Monoclinic Y2ScInN4 from first principles

The starting structure is that of ScN (Fm-3m), with 1/2 of the Sc replaced by Y and 1/4 of the Sc replaced by In in one ordered arrangement.

The geometry is from PBEsol (420 eV cutoff) under symmetry constraints. Single-point runs followed with the hybrid r2SCAN0. Values from the machine-learned potential PET-MAD-S 1.6+D3(BJ) follow a separate relaxation.

The r2SCAN0 k-mesh misses a band edge, which was reached by a step of 0.14 eV along the PBEsol bands.

The crystal is monoclinic (C2/m). Its primitive cell in POSCAR format:
Y2ScInN4
1.0
-0.9259 -1.6732 -5.3801
-0.9259 1.6732 -5.3801
5.808 0 -0.0004
N Sc Y In
4 1 2 1
Direct
0.877 0.877 0.1341
0.6203 0.6203 0.3862
0.3797 0.3797 0.6138
0.123 0.123 0.8659
0 0 0.5
0.7511 0.7511 0.75
0.2489 0.2489 0.25
0.5 0.5 0

Property | Method and value
Band gap (eV) | PBEsol gives 0.88, r2SCAN0 gives 2.95
Formation energy (eV/atom) | PBEsol gives −1.358, PET-MAD-S 1.6+D3(BJ) gives −1.605
Volume per atom (Å³) | PBEsol gives 13.07, PET-MAD-S 1.6+D3(BJ) gives 13.15
Mean static permittivity | PBEsol gives 49.3
Bulk modulus (GPa) | PBEsol gives 179, PET-MAD-S 1.6+D3(BJ) gives 174
Harmonic-mean electron mass (m_e) | PBEsol gives 0.369

In PBEsol the gap is indirect; the valence edge is mainly N p; the conduction edge is mainly Y d and Sc d.

At 0 K, PBEsol finds no imaginary vibration at the zone centre.

Computing times, on virtual CPUs of a shared Intel Xeon (Granite Rapids) server
Method | k-points | One run
PBEsol | 8×8×5 | 67 s on 1 CPU
r2SCAN | 8×8×5 | 55 s on 1 CPU
r2SCAN0 | 5×5×3 | 6.4 min on 1 CPU
PET-MAD-S 1.6+D3(BJ) | n/a | under 1 s on 1 CPU
One run is the wall time to compute the 8-atom cell from scratch, at fixed geometry with those k-points, plus any analysis of its bands, orbitals and charges, which differs between methods.